Relaxed structures: Ba2CdB2O6

In Ba2CdB2O6, every B atom was replaced by Al, Ga or In. Each began in the structure of Ba2CdB2O6, and the atoms and the lattice relaxed within its symmetry.

Ba2CdB2O6 (C2/m), relaxed in r2SCAN (our DFT code):
{"group": "C2/m", "cell": {"a": 9.697, "b": 5.375, "c": 6.565, "beta": 118.66}, "sites": [["B", "4i", 0.0603, 0.5, 0.7591], ["Ba", "4i", 0.2105, 0, 0.6873], ["Cd", "2a", 0, 0, 0], ["O", "4i", 0.2183, 0.5, 0.8273], ["O", "8j", 0.0215, 0.2779, 0.2741]]}

Ba2CdB2O6 (C2/m), relaxed in BEEF-vdW (VASP):
{"group": "C2/m", "cell": {"a": 9.861, "b": 5.419, "c": 6.706, "beta": 118.53}, "sites": [["B", "4i", 0.0556, 0.5, 0.76], ["Ba", "4i", 0.2084, 0, 0.6898], ["Cd", "2a", 0, 0, 0], ["O", "4i", 0.2126, 0.5, 0.8334], ["O", "8j", 0.0268, 0.2781, 0.2774]]}

Ba2CdB2O6 (C2/m), relaxed in PBEsol+D3(BJ) (VASP):
{"group": "C2/m", "cell": {"a": 9.587, "b": 5.327, "c": 6.426, "beta": 118.88}, "sites": [["B", "4i", 0.0587, 0.5, 0.7544], ["Ba", "4i", 0.2108, 0, 0.6877], ["Cd", "2a", 0, 0, 0], ["O", "4i", 0.2195, 0.5, 0.828], ["O", "8j", 0.025, 0.2759, 0.2815]]}

Ba2CdB2O6 (C2/m), relaxed in r2SCAN+D3(BJ)-ATM (our DFT code):
{"group": "C2/m", "cell": {"a": 9.67, "b": 5.368, "c": 6.526, "beta": 118.68}, "sites": [["B", "4i", 0.0607, 0.5, 0.7583], ["Ba", "4i", 0.2109, 0, 0.6866], ["Cd", "2a", 0, 0, 0], ["O", "4i", 0.219, 0.5, 0.826], ["O", "8j", 0.0211, 0.2779, 0.2747]]}

Ba2CdB2O6 (C2/m), relaxed in HISS (our DFT code):
{"group": "C2/m", "cell": {"a": 9.646, "b": 5.346, "c": 6.571, "beta": 118.66}, "sites": [["B", "4i", 0.0597, 0.5, 0.7601], ["Ba", "4i", 0.2095, 0, 0.6871], ["Cd", "2a", 0, 0, 0], ["O", "4i", 0.2177, 0.5, 0.8295], ["O", "8j", 0.0219, 0.2782, 0.2729]]}

Ba2CdAl2O6 (C2/m), unstable to distortion according to a learned potential, relaxed in PBEsol (our DFT code):
{"group": "C2/m", "cell": {"a": 10.024, "b": 5.888, "c": 6.359, "beta": 115.53}, "sites": [["Al", "4i", 0.0611, 0.5, 0.7579], ["Ba", "4i", 0.2037, 0, 0.6656], ["Cd", "2a", 0, 0, 0], ["O", "4i", 0.2476, 0.5, 0.8761], ["O", "8j", 0.0442, 0.2588, 0.2971]]}

Ba2CdAl2O6 (C2/m), unstable to distortion according to a learned potential, relaxed in BEEF-vdW (VASP):
{"group": "C2/m", "cell": {"a": 10.247, "b": 5.996, "c": 6.568, "beta": 116.09}, "sites": [["Al", "4i", 0.0593, 0.5, 0.7591], ["Ba", "4i", 0.203, 0, 0.6662], ["Cd", "2a", 0, 0, 0], ["O", "4i", 0.2436, 0.5, 0.8766], ["O", "8j", 0.0439, 0.2607, 0.2961]]}

Ba2CdAl2O6 (C2/m), unstable to distortion according to a learned potential, relaxed in PBEsol+D3(BJ) (VASP):
{"group": "C2/m", "cell": {"a": 9.969, "b": 5.858, "c": 6.246, "beta": 115.04}, "sites": [["Al", "4i", 0.0616, 0.5, 0.7562], ["Ba", "4i", 0.2046, 0, 0.6644], ["Cd", "2a", 0, 0, 0], ["O", "4i", 0.2482, 0.5, 0.8736], ["O", "8j", 0.0449, 0.2593, 0.2992]]}

Ba2CdAl2O6 (C2/m), unstable to distortion according to a learned potential, relaxed in r2SCAN+D3(BJ)-ATM (our DFT code):
{"group": "C2/m", "cell": {"a": 10.069, "b": 5.895, "c": 6.391, "beta": 115.53}, "sites": [["Al", "4i", 0.0619, 0.5, 0.7598], ["Ba", "4i", 0.2035, 0, 0.6644], ["Cd", "2a", 0, 0, 0], ["O", "4i", 0.2465, 0.5, 0.8704], ["O", "8j", 0.0411, 0.2597, 0.2936]]}

Ba2CdAl2O6 (C2/m), unstable to distortion according to a learned potential, relaxed in HSE06 (our DFT code):
{"group": "C2/m", "cell": {"a": 10.082, "b": 5.914, "c": 6.466, "beta": 116.01}, "sites": [["Al", "4i", 0.0609, 0.5, 0.7606], ["Ba", "4i", 0.2029, 0, 0.6653], ["Cd", "2a", 0, 0, 0], ["O", "4i", 0.2458, 0.5, 0.8764], ["O", "8j", 0.0423, 0.2604, 0.2942]]}

Ba2CdAl2O6 (C2/m), unstable to distortion according to a learned potential, relaxed in HISS (our DFT code):
{"group": "C2/m", "cell": {"a": 10.034, "b": 5.888, "c": 6.431, "beta": 115.91}, "sites": [["Al", "4i", 0.0621, 0.5, 0.7618], ["Ba", "4i", 0.2024, 0, 0.6637], ["Cd", "2a", 0, 0, 0], ["O", "4i", 0.2466, 0.5, 0.875], ["O", "8j", 0.0408, 0.2609, 0.2929]]}

Ba2CdGa2O6 (C2/m), unstable to distortion according to a learned potential, relaxed in PBEsol (our DFT code):
{"group": "C2/m", "cell": {"a": 10.198, "b": 5.935, "c": 6.401, "beta": 116.02}, "sites": [["Ba", "4i", 0.2051, 0, 0.6697], ["Cd", "2a", 0, 0, 0], ["Ga", "4i", 0.0585, 0.5, 0.7557], ["O", "4i", 0.2497, 0, 0.1192], ["O", "8j", 0.0512, 0.2512, 0.2994]]}

Ba2CdGa2O6 (C2/m), unstable to distortion according to a learned potential, relaxed in BEEF-vdW (VASP):
{"group": "C2/m", "cell": {"a": 10.454, "b": 6.067, "c": 6.607, "beta": 116.42}, "sites": [["Ba", "4i", 0.2043, 0, 0.669], ["Cd", "2a", 0, 0, 0], ["Ga", "4i", 0.0567, 0.5, 0.759], ["O", "4i", 0.2467, 0.5, 0.8844], ["O", "8j", 0.052, 0.2527, 0.2984]]}

Ba2CdGa2O6 (C2/m), unstable to distortion according to a learned potential, relaxed in PBEsol+D3(BJ) (VASP):
{"group": "C2/m", "cell": {"a": 10.133, "b": 5.901, "c": 6.295, "beta": 115.56}, "sites": [["Ba", "4i", 0.2061, 0, 0.6692], ["Cd", "2a", 0, 0, 0], ["Ga", "4i", 0.0592, 0.5, 0.7536], ["O", "4i", 0.2491, 0, 0.1227], ["O", "8j", 0.0518, 0.2518, 0.3017]]}

Ba2CdGa2O6 (C2/m), unstable to distortion according to a learned potential, relaxed in r2SCAN+D3(BJ)-ATM (our DFT code):
{"group": "C2/m", "cell": {"a": 10.239, "b": 5.95, "c": 6.415, "beta": 115.92}, "sites": [["Ba", "4i", 0.205, 0, 0.6684], ["Cd", "2a", 0, 0, 0], ["Ga", "4i", 0.0598, 0.5, 0.7571], ["O", "4i", 0.2499, 0.5, 0.875], ["O", "8j", 0.0481, 0.2524, 0.2968]]}

Ba2CdGa2O6 (C2/m), unstable to distortion according to a learned potential, relaxed in HSE06 (our DFT code):
{"group": "C2/m", "cell": {"a": 10.247, "b": 5.987, "c": 6.497, "beta": 116.24}, "sites": [["Ba", "4i", 0.2034, 0, 0.6661], ["Cd", "2a", 0, 0, 0], ["Ga", "4i", 0.0592, 0.5, 0.7615], ["O", "4i", 0.2496, 0.5, 0.8855], ["O", "8j", 0.0493, 0.2538, 0.2966]]}

Ba2CdGa2O6 (C2/m), unstable to distortion according to a learned potential, relaxed in HISS (our DFT code):
{"group": "C2/m", "cell": {"a": 10.181, "b": 5.959, "c": 6.459, "beta": 116.13}, "sites": [["Ba", "4i", 0.2029, 0, 0.6649], ["Cd", "2a", 0, 0, 0], ["Ga", "4i", 0.0606, 0.5, 0.7621], ["O", "4i", 0.2495, 0, 0.1162], ["O", "8j", 0.0472, 0.2545, 0.2956]]}

Ba2CdIn2O6 (C2/m), unstable to distortion according to a learned potential, relaxed in PBEsol (our DFT code):
{"group": "C2/m", "cell": {"a": 10.485, "b": 6.315, "c": 6.349, "beta": 114.74}, "sites": [["Ba", "4i", 0.2026, 0, 0.6395], ["Cd", "2a", 0, 0, 0], ["In", "4i", 0.0698, 0.5, 0.7731], ["O", "4i", 0.2252, 0, 0.0611], ["O", "8j", 0.0648, 0.2543, 0.3038]]}

Ba2CdIn2O6 (C2/m), unstable to distortion according to a learned potential, relaxed in BEEF-vdW (VASP):
{"group": "C2/m", "cell": {"a": 10.698, "b": 6.473, "c": 6.606, "beta": 115.37}, "sites": [["Ba", "4i", 0.2022, 0, 0.6388], ["Cd", "2a", 0, 0, 0], ["In", "4i", 0.0684, 0.5, 0.7743], ["O", "4i", 0.227, 0, 0.0533], ["O", "8j", 0.0652, 0.2549, 0.3043]]}

Ba2CdIn2O6 (C2/m), unstable to distortion according to a learned potential, relaxed in PBEsol+D3(BJ) (VASP):
{"group": "C2/m", "cell": {"a": 10.554, "b": 6.253, "c": 6.078, "beta": 113.45}, "sites": [["Ba", "4i", 0.2047, 0, 0.6383], ["Cd", "2a", 0, 0, 0], ["In", "4i", 0.0709, 0.5, 0.7726], ["O", "4i", 0.2274, 0, 0.079], ["O", "8j", 0.065, 0.2569, 0.3043]]}

Ba2CdIn2O6 (C2/m), unstable to distortion according to a learned potential, relaxed in r2SCAN+D3(BJ)-ATM (our DFT code):
{"group": "C2/m", "cell": {"a": 10.597, "b": 6.307, "c": 6.3, "beta": 114.4}, "sites": [["Ba", "4i", 0.2028, 0, 0.6403], ["Cd", "2a", 0, 0, 0], ["In", "4i", 0.0702, 0.5, 0.7738], ["O", "4i", 0.2273, 0, 0.0741], ["O", "8j", 0.0621, 0.2548, 0.3018]]}

Ba2CdIn2O6 (C2/m), unstable to distortion according to a learned potential, relaxed in HSE06 (our DFT code):
{"group": "C2/m", "cell": {"a": 10.482, "b": 6.373, "c": 6.494, "beta": 115.2}, "sites": [["Ba", "4i", 0.2006, 0, 0.636], ["Cd", "2a", 0, 0, 0], ["In", "4i", 0.0703, 0.5, 0.7782], ["O", "4i", 0.2253, 0, 0.0531], ["O", "8j", 0.063, 0.2563, 0.3032]]}

Ba2CdIn2O6 (C2/m), unstable to distortion according to a learned potential, relaxed in HISS (our DFT code):
{"group": "C2/m", "cell": {"a": 10.442, "b": 6.332, "c": 6.432, "beta": 114.97}, "sites": [["Ba", "4i", 0.2, 0, 0.6358], ["Cd", "2a", 0, 0, 0], ["In", "4i", 0.071, 0.5, 0.7784], ["O", "4i", 0.2257, 0, 0.0585], ["O", "8j", 0.0611, 0.2569, 0.3024]]}
